Relaxed structures: Li2WS4

In Li2WS4, every W atom was replaced by Mo or Te. Each began in the structure of Li2WS4, and the atoms and the lattice relaxed within its symmetry.

Li2WS4 (I-42m), relaxed in r2SCAN+rVV10 (VASP):
{"group": "I-42m", "cell": {"a": 6.035, "c": 9.255}, "sites": [["Li", "4c", 0, 0.5, 0], ["S", "8i", 0.2136, 0.2136, 0.8675], ["W", "2a", 0, 0, 0]]}

Li2WS4 (I-42m), relaxed in LDA (GPAW):
{"group": "I-42m", "cell": {"a": 5.951, "c": 8.78}, "sites": [["Li", "4c", 0, 0.5, 0], ["S", "8i", 0.2142, 0.2142, 0.8599], ["W", "2a", 0, 0, 0]]}

Li2WS4 (I-42m), relaxed in optPBE-vdW (VASP):
{"group": "I-42m", "cell": {"a": 6.062, "c": 9.71}, "sites": [["Li", "4c", 0, 0.5, 0], ["S", "8i", 0.2143, 0.2143, 0.8721], ["W", "2a", 0, 0, 0]]}

Li2WS4 (I-42m), relaxed in vdW-DF2 (SIESTA):
{"group": "I-42m", "cell": {"a": 6.175, "c": 9.614}, "sites": [["Li", "4c", 0, 0.5, 0], ["S", "8i", 0.2124, 0.2124, 0.8692], ["W", "2a", 0, 0, 0]]}

Li2MoS4 (I-42m), relaxed in rev-vdW-DF2 (VASP):
{"group": "I-42m", "cell": {"a": 6.017, "c": 9.172}, "sites": [["Li", "4c", 0, 0.5, 0], ["Mo", "2a", 0, 0, 0], ["S", "8i", 0.2138, 0.2138, 0.865]]}

Li2MoS4 (I-42m), relaxed in LDA (GPAW):
{"group": "I-42m", "cell": {"a": 5.942, "c": 8.593}, "sites": [["Li", "4c", 0, 0.5, 0], ["Mo", "2a", 0, 0, 0], ["S", "8i", 0.2134, 0.2134, 0.8567]]}

Li2MoS4 (I-42m), relaxed in optPBE-vdW (VASP):
{"group": "I-42m", "cell": {"a": 6.045, "c": 9.623}, "sites": [["Li", "4c", 0, 0.5, 0], ["Mo", "2a", 0, 0, 0], ["S", "8i", 0.2139, 0.2139, 0.871]]}

Li2MoS4 (I-42m), relaxed in vdW-DF2 (SIESTA):
{"group": "I-42m", "cell": {"a": 6.17, "c": 9.507}, "sites": [["Li", "4c", 0, 0.5, 0], ["Mo", "2a", 0, 0, 0], ["S", "8i", 0.2125, 0.2125, 0.8675]]}

Li2TeS4 (I-42m), relaxed in rev-vdW-DF2 (VASP) (doubtful: two programs disagree under rev-vdW-DF2):
{"group": "I-42m", "cell": {"a": 6.339, "c": 8.307}, "sites": [["Li", "4c", 0, 0.5, 0], ["S", "8i", 0.2238, 0.2238, 0.8571], ["Te", "2a", 0, 0, 0]]}

Li2TeS4 (I-42m), relaxed in LDA (GPAW):
{"group": "I-42m", "cell": {"a": 6.237, "c": 7.884}, "sites": [["Li", "4c", 0, 0.5, 0], ["S", "8i", 0.2234, 0.2234, 0.8494], ["Te", "2a", 0, 0, 0]]}

Li2TeS4 (I-42m), relaxed in optPBE-vdW (VASP):
{"group": "I-42m", "cell": {"a": 6.376, "c": 8.71}, "sites": [["Li", "4c", 0, 0.5, 0], ["S", "8i", 0.2237, 0.2237, 0.8638], ["Te", "2a", 0, 0, 0]]}

Li2TeS4 (I-42m), relaxed in vdW-DF2 (SIESTA):
{"group": "I-42m", "cell": {"a": 6.506, "c": 8.717}, "sites": [["Li", "4c", 0, 0.5, 0], ["S", "8i", 0.2283, 0.2283, 0.8612], ["Te", "2a", 0, 0, 0]]}
